Monoclinic Au2Al2Se3Te from first principles

This crystal was derived from Cu2In2Se3Te (C2; itself made from CuInSe2 by substitution) by replacing In by Al, then replacing Cu by Au.

Method
GPAW relaxed the cell in PBE, with GPAW's PBE PAW data sets, plane waves to 550 eV, Gaussian smearing of 0.02 eV. That geometry also served for the hybrid HSE06 (VASP) and mBJ (VASP). A copy was also relaxed with the machine-learned potential PET-MAD-S 1.6+D3(BJ).

Computing times, on virtual CPUs of a shared server
Method | k-points | One run
PBE (GPAW) | 5×5×5 | 5 min on 2 CPUs
mBJ (VASP) | 5×5×5 | not given
HSE06 (VASP) | 3×3×3 | not given
PET-MAD-S 1.6+D3(BJ) | n/a | under 1 s on 1 CPU
One run is the wall time to compute the 8-atom cell from scratch, at fixed geometry with those k-points, plus any analysis of its bands, orbitals and charges, which differs between methods.

A machine-learned potential finds that this structure, once disturbed, distorts and gains at least 37 meV per atom. Spin-orbit coupling is left out of the properties listed below, though the crystal holds Te.

Structure
The crystal is monoclinic (C2). Its primitive cell in POSCAR format:
Au2Al2Se3Te
1.0
6.3919 -3.0334 -0.1602
6.3919 3.0334 -0.1602
-2.7045 0 5.5436
Au Se Al Te
2 3 2 1
Direct
0.7387 0.0493 0.7394
0.9507 0.2613 0.2606
0.8733 0.6588 0.2353
0.3412 0.1267 0.7647
0.1893 0.8107 0
0.2508 0.4779 0.115
0.5221 0.7492 0.885
0.634 0.366 0.5

Al has 3 Se at 2.42 to 2.46 and 1 Te at 2.67 Å.

Properties
Property | Method and value
Band gap (eV) | PBE gives 0.91, HSE06 gives 1.72, mBJ gives 1.50
Formation energy (eV/atom) | PBE gives −0.443, PET-MAD-S 1.6+D3(BJ) gives −0.500
Volume per atom (Å³) | PBE gives 26.54, PET-MAD-S 1.6+D3(BJ) gives 24.94
Harmonic-mean electron mass (m_e) | PBE gives 0.135, mBJ gives 0.204

In PBE the gap is direct; the valence edge is mainly Au d and Se p.

Stability
At 0 K, PET-MAD-S 1.6+D3(BJ) finds a vibration that is very soft or unstable.